Computed properties of SbVO4 (I-4m2)

This crystal was derived from SbTaO4 (I-4m2; itself made from TiO2 by substitution) by replacing Ta by V.

We optimised the atoms and lattice with plane-wave PBEsol, keeping the symmetry. We then ran r2SCAN on the result. For comparison we relaxed it with the machine-learned potential SevenNet-0.

Computing times, on virtual CPUs of a shared Intel Xeon (Granite Rapids) server
Method | k-points | One run
PBEsol | 10×10×10 | 3.2 min on 1 CPU
r2SCAN | 10×10×10 | 3.5 min on 1 CPU
SevenNet-0 | n/a | under 1 s on 1 CPU
One run is the wall time to compute the 6-atom cell from scratch, at fixed geometry with those k-points, plus any analysis of its bands, orbitals and charges, which differs between methods.

The density of states is a broadened average over interpolated bands, and can be 20% or more from the value at the Fermi level itself. PBEsol often misses the gap of magnetic compounds like this one. Bulk SbVO4 was computed with parallel spins. At its relaxed geometry under PBEsol, the lower of two antiparallel starts ends about 25 meV per magnetic atom lower, so the moment, gap and stability given are not the ground state's.

The crystal is tetragonal (I-4m2). Its primitive cell in extended XYZ format, in Å:
6
Lattice="0 -3.8889 0 -3.8889 0 0 1.9445 -1.9445 -4.9289" pbc="T T T"
O -1.944 -3.889 -0.424
O -1.944 -1.944 -2.932
O -1.944 -3.889 -4.505
O 0 -3.889 -1.997
Sb -1.944 -3.889 -2.464
V 0 0 0

At 0 K, SevenNet-0 finds no imaginary vibration in a supercell of 48 atoms.

Property | Method and value
Formation energy (eV/atom) | PBEsol gives −1.761
Spin moment per atom (μB) | PBEsol gives 0.31, r2SCAN gives 0.33
Volume per atom (Å³) | PBEsol gives 12.42, SevenNet-0 gives 12.99
Bulk modulus (GPa) | SevenNet-0 gives 137
Density of states at E_F (states/eV per atom) | PBEsol gives 0.35, r2SCAN gives 0.18

It has no band gap in PBEsol, and the states at the Fermi level are mainly V d.

A sample of this composition has been made, with a cell that fits P42/mnm (quoted by Hiroi, 2015).